Relaxed structures: Zr3O

In Zr3O, a fraction x of the Zr atoms was replaced by Hf. Every composition used one cell of 8 atoms with 6 of these sites, and the atoms and the lattice relaxed.

HfZr2O (C2/c), relaxed in PBEsol (VASP):
{"group": "C2/c", "cell": {"a": 9.602, "b": 5.588, "c": 6.071, "beta": 122.44}, "sites": [["Hf", "4e", 0, 0.0935, 0.25], ["O", "4d", 0.25, 0.25, 0.5], ["Zr", "8f", 0.1697, 0.4178, 0.7514]]}

Hf3Zr3O2 (P1), relaxed in PBEsol (VASP):
8
Lattice="2.7755 1.5837 5.0964 -2.7925 1.5743 5.1086 -0.0167 -3.2163 5.1208" pbc="T T T"
O -2.777 1.574 5.122
Hf -0.901 -1.628 6.398
Zr 1.838 -0.008 6.384
Hf -0.953 1.537 6.375
O -0.024 -0.015 7.649
Zr -1.868 -0.057 8.941
Hf 0.861 1.57 8.928
Zr 0.913 -1.603 8.951

Hf5ZrO2 (C2), relaxed in PBEsol (VASP):
{"group": "C2", "cell": {"a": 9.588, "b": 5.517, "c": 5.988, "beta": 122.01}, "sites": [["Hf", "2b", 0, 0.9124, 0.5], ["Hf", "4c", 0.1688, 0.4197, 0.4995], ["Hf", "4c", 0.1694, 0.5798, 0.9994], ["O", "4c", 0.2479, 0.7514, 0.7476], ["Zr", "2a", 0, 0.0857, 0]]}

Hf3O (R-3c), relaxed in r2SCAN (VASP):
{"group": "R-3c", "cell": {"a": 5.558, "c": 15.242}, "sites": [["Hf", "18e", 0, 0.3385, 0.25], ["O", "6b", 0, 0, 0]]}

Hf3O (R-3c), relaxed in PBEsol (VASP):
{"group": "R-3c", "cell": {"a": 5.513, "c": 15.183}, "sites": [["Hf", "18e", 0, 0.3377, 0.25], ["O", "6b", 0, 0, 0]]}
